Relaxed structures: LiCl

Biaxial strain was applied to LiCl in the (110) plane. Positive strain is tensile. The atoms and the rest of the lattice relaxed, so that the only stress is the imposed one.

LiCl (Fm-3m), relaxed in r2SCAN (VASP):
{"group": "Fm-3m", "cell": {"a": 5.091}, "sites": [["Cl", "4b", 0, 0, 0.5], ["Li", "4a", 0, 0, 0]]}

LiCl (Fm-3m), -3% biaxial strain in the (110) plane, relaxed in r2SCAN (VASP):
{"group": "Immm", "cell": {"a": 3.492, "b": 3.664, "c": 4.938}, "sites": [["Cl", "2c", 0, 0, 0.5], ["Li", "2a", 0, 0, 0]]}

LiCl (Fm-3m), -3% biaxial strain in the (110) plane, relaxed in PBEsol (VASP):
{"group": "Immm", "cell": {"a": 3.471, "b": 3.646, "c": 4.909}, "sites": [["Cl", "2c", 0, 0, 0.5], ["Li", "2a", 0, 0, 0]]}

LiCl (Fm-3m), -3% biaxial strain in the (110) plane, relaxed in LDA (SIESTA):
{"group": "Immm", "cell": {"a": 3.413, "b": 3.584, "c": 4.827}, "sites": [["Cl", "2c", 0, 0, 0.5], ["Li", "2a", 0, 0, 0]]}

LiCl (Fm-3m), -1.5% biaxial strain in the (110) plane, relaxed in r2SCAN (VASP):
{"group": "Immm", "cell": {"a": 3.546, "b": 3.63, "c": 5.015}, "sites": [["Cl", "2c", 0, 0, 0.5], ["Li", "2a", 0, 0, 0]]}

LiCl (Fm-3m), -1.5% biaxial strain in the (110) plane, relaxed in PBEsol (VASP):
{"group": "Immm", "cell": {"a": 3.525, "b": 3.61, "c": 4.985}, "sites": [["Cl", "2c", 0, 0, 0.5], ["Li", "2a", 0, 0, 0]]}

LiCl (Fm-3m), -1.5% biaxial strain in the (110) plane, relaxed in LDA (SIESTA):
{"group": "Immm", "cell": {"a": 3.466, "b": 3.55, "c": 4.901}, "sites": [["Cl", "2c", 0, 0, 0.5], ["Li", "2a", 0, 0, 0]]}

LiCl (Fm-3m), +1.5% biaxial strain in the (110) plane, relaxed in r2SCAN (VASP):
{"group": "Immm", "cell": {"a": 3.57, "b": 3.654, "c": 5.168}, "sites": [["Cl", "2c", 0, 0, 0.5], ["Li", "2a", 0, 0, 0]]}

LiCl (Fm-3m), +1.5% biaxial strain in the (110) plane, relaxed in LDA (SIESTA):
{"group": "Immm", "cell": {"a": 3.491, "b": 3.571, "c": 5.051}, "sites": [["Cl", "2c", 0, 0, 0.5], ["Li", "2a", 0, 0, 0]]}

LiCl (Fm-3m), +3% biaxial strain in the (110) plane, relaxed in r2SCAN (VASP):
{"group": "Immm", "cell": {"a": 3.545, "b": 3.708, "c": 5.244}, "sites": [["Cl", "2c", 0, 0, 0.5], ["Li", "2a", 0, 0, 0]]}

LiCl (Fm-3m), +3% biaxial strain in the (110) plane, relaxed in LDA (SIESTA):
{"group": "Immm", "cell": {"a": 3.466, "b": 3.624, "c": 5.125}, "sites": [["Cl", "2c", 0, 0, 0.5], ["Li", "2a", 0, 0, 0]]}

LiCl (Fm-3m), +3% biaxial strain in the (110) plane, other dimensions held, relaxed in r2SCAN (VASP):
{"group": "Immm", "cell": {"a": 3.6, "b": 3.708, "c": 5.244}, "sites": [["Cl", "2c", 0, 0, 0.5], ["Li", "2a", 0, 0, 0]]}

LiCl (Fm-3m), +3% biaxial strain in the (110) plane, other dimensions held, relaxed in PBEsol (VASP):
{"group": "Immm", "cell": {"a": 3.579, "b": 3.686, "c": 5.213}, "sites": [["Cl", "2c", 0, 0, 0.5], ["Li", "2a", 0, 0, 0]]}

LiCl (Fm-3m), +3% biaxial strain in the (110) plane, other dimensions held, relaxed in LDA (SIESTA):
{"group": "Immm", "cell": {"a": 3.519, "b": 3.624, "c": 5.125}, "sites": [["Cl", "2c", 0, 0, 0.5], ["Li", "2a", 0, 0, 0]]}
